Zr3Si3Sb8 (P-6)

This crystal was built from Ge3Si3N8 (P3; itself made from Si3N4 by substitution) by replacing Ge by Zr, then replacing N by Sb.

Method
Structure relaxed by PBEsol in a DFT program. Also run on that structure: r2SCAN+SOC. Relaxed separately: the machine-learned potential PET-OMAD-S.

Computing times, on virtual CPUs of a shared Intel Xeon (Granite Rapids) server
Method | k-points | One run
PBEsol | 3×3×7 | 2.3 min on 1 CPU
r2SCAN+SOC | 3×3×7 | 16 min on 6 CPUs
HSE06 | 2×2×4 | 4.1 min on 4 CPUs
PET-OMAD-S | n/a | under 1 s on 1 CPU
One run is the wall time to compute the 14-atom cell from scratch, at fixed geometry with those k-points, plus any analysis of its bands, orbitals and charges, which differs between methods.

An atom moved by 3.1 Å as the cell relaxed, so its bonds may not be those that it was built with. The cell's proportions changed by 41% as it relaxed. A machine-learned potential finds that this structure, once disturbed, distorts and gains at least 171 meV per atom. The density of states is a broadened average over interpolated bands, and can be 20% or more from the value at the Fermi level itself.

Structure
The crystal is hexagonal (P-6). Its primitive cell in fractional coordinates:
a, b, c = 11.217, 11.217, 3.003 Å; α, β, γ = 90°, 90°, 120°
Sb 0.1678 0.1669 0.3256
Sb 0.5523 0.9909 0.8256
Sb 0.8331 0.0009 0.3256
Sb 0.0091 0.5613 0.8256
Sb 0.9991 0.8322 0.3256
Sb 0.4387 0.4477 0.8256
Sb 0.3333 0.6667 0.8256
Sb 0.6667 0.3333 0.3256
Si 0.8811 0.2655 0.3256
Si 0.7345 0.6156 0.3256
Si 0.3844 0.1189 0.3256
Zr 0.6263 0.7514 0.8256
Zr 0.2486 0.8749 0.8256
Zr 0.1251 0.3737 0.8256

Properties
Formation energy (eV/atom): PBEsol gives 0.016, PET-OMAD-S gives 0.031
Volume per atom (Å³): PBEsol gives 23.37, PET-OMAD-S gives 23.34
Density of states within 0.4 eV of E_F (states/eV per atom): PBEsol gives 0.62, r2SCAN+SOC gives 0.57

It has no band gap in PBEsol, and the states at the Fermi level are mainly Sb p and Zr d.

Stability
At 0 K, PET-OMAD-S finds it unstable, with imaginary vibration at the zone centre (down to 48i cm⁻¹).